Relaxed structures: GaS

Sheets with different numbers of (0001) layers were taken from layered GaS, stacked as in the bulk. Each sheet stands free in vacuum, and its atoms and in-plane lattice relaxed.

A sheet of GaS (R3m), 1 layer, relaxed in PBE+D3(BJ) (VASP):
4
Lattice="3.5871 0 0 -1.7936 3.1065 0 0 0 17.6245" pbc="T T F"
S 1.794 1.036 6.491
Ga 0 0 7.587
Ga 0 0 10.037
S 1.794 1.036 11.132

A sheet of GaS (R3m), 2 layers, relaxed in PBE+D3(BJ) (VASP):
8
Lattice="3.5872 0 0 -1.7936 3.1066 0 0 0 25.2978" pbc="T T F"
S 1.794 1.036 6.481
Ga 0 0 7.576
Ga 0 0 10.025
S 1.794 1.036 11.116
S 0 0 14.182
Ga 0 2.071 15.272
Ga 0 2.071 17.721
S 0 0 18.816

A sheet of GaS (R3m), 3 layers, relaxed in PBE+D3(BJ) (VASP):
12
Lattice="3.5881 0 0 -1.7941 3.1074 0 0 0 32.9711" pbc="T T F"
S 1.794 1.036 6.493
Ga 0 0 7.588
Ga 0 0 10.037
S 1.794 1.036 11.127
S 0 0 14.173
Ga 0 2.072 15.261
Ga 0 2.072 17.708
S 0 0 18.797
S 0 2.072 21.845
Ga 1.794 1.036 22.934
Ga 1.794 1.036 25.383
S 0 2.072 26.478
